Relaxed structures: SrCuO2

A uniaxial stress strained SrCuO2 along [110]. Positive strain is tensile. The atoms and the rest of the lattice relaxed, so that the only stress is the imposed one.

SrCuO2 (P4/mmm), +1.2% uniaxial strain along [110], relaxed in r2SCAN (our DFT code):
{"group": "Cmmm", "cell": {"a": 5.506, "b": 5.591, "c": 3.441}, "sites": [["Cu", "2c", 0, 0.5, 0.5], ["O", "4f", 0.25, 0.25, 0.5], ["Sr", "2a", 0, 0, 0]]}

SrCuO2 (P4/mmm), +1.2% uniaxial strain along [110], relaxed in PBEsol (our DFT code):
{"group": "Cmmm", "cell": {"a": 5.474, "b": 5.56, "c": 3.419}, "sites": [["Cu", "2c", 0, 0.5, 0.5], ["O", "4f", 0.25, 0.25, 0.5], ["Sr", "2a", 0, 0, 0]]}

SrCuO2 (P4/mmm), +1.2% uniaxial strain along [110], relaxed in LAK (VASP):
{"group": "Cmmm", "cell": {"a": 5.584, "b": 5.671, "c": 3.474}, "sites": [["Cu", "2c", 0, 0.5, 0.5], ["O", "4f", 0.25, 0.25, 0.5], ["Sr", "2a", 0, 0, 0]]}

SrCuO2 (P4/mmm), +2.4% uniaxial strain along [110], relaxed in r2SCAN (our DFT code):
{"group": "Cmmm", "cell": {"a": 5.49, "b": 5.657, "c": 3.433}, "sites": [["Cu", "2c", 0, 0.5, 0.5], ["O", "4f", 0.25, 0.25, 0.5], ["Sr", "2a", 0, 0, 0]]}

SrCuO2 (P4/mmm), +2.4% uniaxial strain along [110], relaxed in PBEsol (our DFT code):
{"group": "Cmmm", "cell": {"a": 5.455, "b": 5.626, "c": 3.412}, "sites": [["Cu", "2c", 0, 0.5, 0.5], ["O", "4f", 0.25, 0.25, 0.5], ["Sr", "2a", 0, 0, 0]]}

SrCuO2 (P4/mmm), +2.4% uniaxial strain along [110], relaxed in LAK (VASP):
{"group": "Cmmm", "cell": {"a": 5.565, "b": 5.738, "c": 3.467}, "sites": [["Cu", "2c", 0, 0.5, 0.5], ["O", "4f", 0.25, 0.25, 0.5], ["Sr", "2a", 0, 0, 0]]}

SrCuO2 (P4/mmm), +3.6% uniaxial strain along [110], relaxed in r2SCAN (our DFT code):
{"group": "Cmmm", "cell": {"a": 5.474, "b": 5.723, "c": 3.426}, "sites": [["Cu", "2c", 0, 0.5, 0.5], ["O", "4f", 0.25, 0.25, 0.5], ["Sr", "2a", 0, 0, 0]]}

SrCuO2 (P4/mmm), +3.6% uniaxial strain along [110], relaxed in PBEsol (our DFT code):
{"group": "Cmmm", "cell": {"a": 5.437, "b": 5.692, "c": 3.405}, "sites": [["Cu", "2c", 0, 0.5, 0.5], ["O", "4f", 0.25, 0.25, 0.5], ["Sr", "2a", 0, 0, 0]]}

SrCuO2 (P4/mmm), +3.6% uniaxial strain along [110], relaxed in LAK (VASP):
{"group": "Cmmm", "cell": {"a": 5.549, "b": 5.806, "c": 3.461}, "sites": [["Cu", "2c", 0, 0.5, 0.5], ["O", "4f", 0.25, 0.25, 0.5], ["Sr", "2a", 0, 0, 0]]}

SrCuO2 (P4/mmm), +3.6% uniaxial strain along [110], other dimensions held, relaxed in r2SCAN (our DFT code):
{"group": "Cmmm", "cell": {"a": 5.524, "b": 5.723, "c": 3.449}, "sites": [["Cu", "2c", 0, 0.5, 0.5], ["O", "4f", 0.25, 0.25, 0.5], ["Sr", "2a", 0, 0, 0]]}

SrCuO2 (P4/mmm), +3.6% uniaxial strain along [110], other dimensions held, relaxed in PBEsol (our DFT code):
{"group": "Cmmm", "cell": {"a": 5.494, "b": 5.692, "c": 3.426}, "sites": [["Cu", "2c", 0, 0.5, 0.5], ["O", "4f", 0.25, 0.25, 0.5], ["Sr", "2a", 0, 0, 0]]}

SrCuO2 (P4/mmm), +3.6% uniaxial strain along [110], other dimensions held, relaxed in LAK (VASP):
{"group": "Cmmm", "cell": {"a": 5.604, "b": 5.806, "c": 3.481}, "sites": [["Cu", "2c", 0, 0.5, 0.5], ["O", "4f", 0.25, 0.25, 0.5], ["Sr", "2a", 0, 0, 0]]}
